CaZnPt2F12 (P-1)

This crystal was derived from CdZnPt2F12 (P-1; itself made from ZnPtF6 by substitution) by replacing Cd by Ca.

We optimised the atoms and lattice with plane-wave PBE in GPAW, keeping the symmetry. We then ran the hybrid PBEsol0 (VASP) and r2SCAN (VASP) on the result. For comparison we relaxed it with the machine-learned potential PET-MAD-S 1.6.

Computing times, on virtual CPUs of a shared server
Method | k-points | One run
PBE (GPAW) | 6×6×3 | 3.7 min on 8 CPUs
r2SCAN (VASP) | 6×6×3 | not given
PBEsol0 (VASP) | 3×3×2 | not given
PET-MAD-S 1.6 | n/a | under 1 s on 1 CPU
One run is the wall time to compute the 16-atom cell from scratch, at fixed geometry with those k-points, plus any analysis of its bands, orbitals and charges, which differs between methods.

The PBEsol0 k-mesh misses a band edge, which was reached by a step of 0.08 eV along the PBE bands. Spin-orbit coupling is left out of the properties listed below, though the crystal holds Pt.

The crystal is triclinic, P-1 (No. 2), with a = 5.261 Å, b = 5.614 Å, c = 9.306 Å, α = 74.5°, β = 89.6°, γ = 62.1°. Its sites are F 2i (0.504, 0.236, 0.381), 2i (0.053, 0.748, 0.448), 2i (0.424, 0.252, 0.684), 2i (0.013, 0.755, 0.150), 2i (0.482, 0.225, 0.086), 2i (0.942, 0.229, 0.214); Zn 1h (1/2, 1/2, 1/2); Ca 1c (0, 1/2, 0); Pt 2i (0.238, 0.011, 0.732). Ca has 6 F at 2.27 to 2.28 Å; Zn has 6 F at 2.06 to 2.07 Å; Pt has 6 F at 1.94 to 1.98 Å.

Property | Method and value
Band gap (eV) | PBE gives 2.26, PBEsol0 gives 5.14, r2SCAN gives 2.71
Formation energy (eV/atom) | PBE gives −2.033, PET-MAD-S 1.6 gives −2.278
Volume per atom (Å³) | PBE gives 14.49, PET-MAD-S 1.6 gives 13.28
Bulk modulus (GPa) | PET-MAD-S 1.6 gives 31

In PBE the gap is nearly direct; the valence edge is mainly Pt d and F p; the conduction edge is mainly Pt d and F p.

At 0 K, PET-MAD-S 1.6 finds no imaginary vibration in a supercell of 64 atoms.